Orthorhombic W2SeTe3 from first principles

The starting structure is that of WTe2 (P6_3/mmc), with 1/4 of the Te replaced by Se in one ordered arrangement.

Method
Structure relaxed by r2SCAN+rVV10 in our DFT code. Also run on that structure: the hybrid HSE06 (VASP) and r2SCAN+SOC (our DFT code). Relaxed separately: rVV10 (our DFT code).

Computing times, on virtual CPUs of a shared AMD EPYC server
Method | k-points | One run
r2SCAN+rVV10 (our DFT code) | 8×5×2 | 74 s on 2 CPUs
r2SCAN+rVV10 (VASP) | 8×5×2 | not given
rVV10 (our DFT code) | 8×5×2 | 1.8 min on 1 CPU
r2SCAN+SOC (our DFT code) | 8×5×2 | 1.8 min on 4 CPUs
HSE12s (our DFT code) | 5×3×1 | 71 s on 2 CPUs
HSE06 (VASP) | 5×3×1 | not given
One run is the wall time to compute the 12-atom cell from scratch, at fixed geometry with those k-points, plus any analysis of its bands, orbitals and charges, which differs between methods. Semilocal runs correct the energies, forces and stresses of HSE12s (our DFT code) and HSE06 (VASP) for a coarse k-mesh, and a single run's time leaves them out.

The HSE06 k-mesh is coarse, which can put its gap about 0.05 eV off.

Structure
The crystal is orthorhombic (Pmc21). Its primitive cell in fractional coordinates:
a, b, c = 3.477, 6.018, 14.073 Å; α, β, γ = 90°, 90°, 90°
Se 0 0.3339 0.6331
Se 0 0.6661 0.1331
Te 0 0.3347 0.8794
Te 0.5 0.1638 0.1185
Te 0.5 0.1649 0.3749
Te 0.5 0.8351 0.8749
Te 0 0.6653 0.3794
Te 0.5 0.8362 0.6185
W 0 0.3387 0.2467
W 0.5 0.1751 0.7473
W 0.5 0.8249 0.2473
W 0 0.6613 0.7467

Properties
Property | Method and value
Band gap (eV) | r2SCAN+rVV10 gives 0.96, HSE06 gives 1.29, rVV10 gives 0.77, r2SCAN+SOC gives 0.82
Formation energy (eV/atom) | r2SCAN+rVV10 gives −0.199, rVV10 gives −0.079
Volume per atom (Å³) | r2SCAN+rVV10 gives 24.54, rVV10 gives 25.41
Bulk modulus (GPa) | rVV10 gives 42
Harmonic-mean electron mass (m_e) | r2SCAN+rVV10 gives 0.492, HSE06 gives 0.468
Shear modulus (GPa) | rVV10 gives 29
Highest TO phonon at Γ (cm⁻¹) | rVV10 gives 249

In r2SCAN+rVV10 the gap is indirect; the valence edge is mainly W d; the conduction edge is mainly W d.

Stability
At 0 K, rVV10 finds no imaginary vibration at the zone centre.